Relaxed structures: RuRh

In RuRh, every Ru atom was replaced by Cu or Pt. Each began in the structure of RuRh, and the atoms and the lattice relaxed within its symmetry.

CuRh (P-3m1), relaxed in PBEsol (doubtful):
{"group": "P-3m1", "cell": {"a": 2.629, "c": 8.461}, "sites": [["Cu", "2d", "1/3", "2/3", 0.3818], ["Rh", "2d", "1/3", "2/3", 0.8717]]}

CuRh (P-3m1), relaxed in r2SCAN:
{"group": "P-3m1", "cell": {"a": 2.641, "c": 8.501}, "sites": [["Cu", "2d", "1/3", "2/3", 0.3821], ["Rh", "2d", "1/3", "2/3", 0.8714]]}

PtRh (P-3m1), relaxed in PBEsol:
{"group": "P-3m1", "cell": {"a": 2.707, "c": 9.059}, "sites": [["Pt", "2d", "1/3", "2/3", 0.3683], ["Rh", "2d", "1/3", "2/3", 0.8827]]}

PtRh (P-3m1), relaxed in r2SCAN:
{"group": "P-3m1", "cell": {"a": 2.715, "c": 9.158}, "sites": [["Pt", "2d", "1/3", "2/3", 0.3678], ["Rh", "2d", "1/3", "2/3", 0.8835]]}

CuRh (P-3m1), held on the lattice of RuRh, relaxed in PBEsol:
{"group": "P-3m1", "cell": {"a": 2.692, "c": 8.558}, "sites": [["Cu", "2d", "1/3", "2/3", 0.3804], ["Rh", "2d", "1/3", "2/3", 0.8734]]}

CuRh (P-3m1), held on the lattice of RuRh, relaxed in r2SCAN:
{"group": "P-3m1", "cell": {"a": 2.705, "c": 8.597}, "sites": [["Cu", "2d", "1/3", "2/3", 0.3808], ["Rh", "2d", "1/3", "2/3", 0.8732]]}
